Relaxed structures: GaAlSb2

In GaAlSb2, every Al atom was replaced by B or In. Each began in the structure of GaAlSb2, and the atoms and the lattice relaxed within its symmetry.

GaAlSb2 (C222), relaxed in PBE+rVV10L (VASP):
{"group": "C222", "cell": {"a": 3.137, "b": 7.753, "c": 7.782}, "sites": [["Al", "2b", 0, 0.5, 0], ["Ga", "2d", 0, 0, 0.5], ["Sb", "4k", 0.25, 0.25, 0.7573]]}

GaAlSb2 (C222), relaxed in MS2 (VASP):
{"group": "C222", "cell": {"a": 3.143, "b": 7.596, "c": 7.602}, "sites": [["Al", "2b", 0, 0.5, 0], ["Ga", "2d", 0, 0, 0.5], ["Sb", "4k", 0.25, 0.25, 0.7559]]}

GaInSb2 (C222), relaxed in PBE+rVV10L (VASP):
{"group": "C222", "cell": {"a": 3.16, "b": 8.057, "c": 8.096}, "sites": [["Ga", "2d", 0, 0, 0.5], ["In", "2b", 0, 0.5, 0], ["Sb", "4k", 0.25, 0.25, 0.7318]]}

GaInSb2 (C222), relaxed in MS2 (VASP):
{"group": "C222", "cell": {"a": 3.114, "b": 7.95, "c": 7.946}, "sites": [["Ga", "2d", 0, 0, 0.5], ["In", "2b", 0, 0.5, 0], ["Sb", "4k", 0.25, 0.25, 0.7323]]}
